Cs2Cd2I5Br (I4/mmm)

This crystal was built from CsGeBr3 (Pm-3m) by replacing Ge by Cd, then replacing 83.3% of the Br by I in an ordered pattern.

VASP relaxed the cell in r2SCAN, with PBE PAW potentials (Br, Cd, I, Cs_sv), a 450 eV cutoff, Gaussian smearing of 0.02 eV. That geometry also served for the hybrid HSE06 (VASP). A copy was also relaxed with PBEsol (VASP) and the machine-learned potential MACE-MPA-0.

Computing times, on virtual CPUs of a shared Intel Xeon server
Method | k-points | One run
r2SCAN (VASP) | 4×4×4 | 4.6 min on 2 CPUs
PBEsol (VASP) | 4×4×4 | 2.9 min on 1 CPU
HSE06 (VASP) | 2×2×2 | 6.8 min on 2 CPUs
MACE-MPA-0 | n/a | under 1 s on 1 CPU
One run is the wall time to compute the 10-atom cell from scratch, at fixed geometry with those k-points, plus any analysis of its bands, orbitals and charges, which differs between methods.

A machine-learned potential finds that this structure, once disturbed, distorts and gains at least 52 meV per atom. Spin-orbit coupling is left out of the properties listed below, though the crystal holds I. The formation energy's elemental references include the Br2 molecule and the I2 molecule.

Property | r2SCAN | HSE06 | PBEsol | MACE-MPA-0
Band gap (eV) | 0.23 | 0.66 | 0.00 | n/a
Formation energy (eV/atom) | −1.314 | n/a | −1.155 | −1.146
Volume per atom (Å³) | 41.33 | n/a | 39.63 | 42.97
Bulk modulus (GPa) | n/a | n/a | 24 | 20
Shear modulus (GPa) | n/a | n/a | 11 | 8
Debye temperature from elasticity (K) | n/a | n/a | 141 | 128

The r2SCAN gap is so narrow that the bands may be crossed or inverted.

At 0 K, r2SCAN finds it unstable, with imaginary vibration at the zone centre (down to 30i cm⁻¹).

{"space_group": "I4/mmm (No. 139)", "abc_angstrom": [8.461, 8.461, 11.547], "angles": [90, 90, 90], "sites": [["Cd", "4e", 0, 0, 0.2423], ["I", "8f", 0.25, 0.25, 0.25], ["I", "2b", 0, 0, 0.5], ["Br", "2a", 0, 0, 0], ["Cs", "4c", 0, 0.5, 0]]}

Cd has 1 Br at 2.80 and 5 I at 2.98 to 2.99 Å.